Relaxed structures: MgIn

Films of MgIn were cut with (110) or (101) faces. Each has the bulk's composition, and bare surfaces. Indices refer to the conventional cell of the ordered crystal (P4/mmm). On the cubic axes of the simpler crystal in which Mg and In aren't told apart, (110) is of the type {100} and (101) is of the type {111}. The in-plane lattice was held at the bulk's, and all atoms relaxed.

MgIn (P4/mmm), relaxed in PBE (VASP):
{"group": "P4/mmm", "cell": {"a": 3.259, "c": 4.432}, "sites": [["In", "1d", 0.5, 0.5, 0.5], ["Mg", "1a", 0, 0, 0]]}

The (110) surface of MgIn (P4/mmm), 14.0 Å film, relaxed in PBE (VASP):
12
Lattice="4.4315 0 0 0 4.6084 0 0 0 24.634" pbc="T T F"
In 2.216 0 6.374
Mg 0 2.304 6.515
Mg 0 0 8.796
In 2.216 2.304 8.786
Mg 0 2.304 11.13
In 2.216 0 11.16
Mg 0 0 13.504
In 2.216 2.304 13.474
In 2.216 0 15.848
Mg 0 2.304 15.838
Mg 0 0 18.119
In 2.216 2.304 18.26

The (101) surface of MgIn (P4/mmm), 13.1 Å film, relaxed in PBE (VASP):
10
Lattice="5.5001 0.0001 0 0 3.2586 0 0 0 23.5014" pbc="T T F"
Mg 3.509 0 6.528
In 0.78 1.63 6.454
Mg 1.48 0 9.132
In 4.231 1.63 9.155
Mg 5.003 0 11.751
In 2.253 1.63 11.751
In 0.274 1.63 14.347
Mg 3.026 0 14.37
Mg 0.996 0 16.973
In 3.726 1.63 17.048
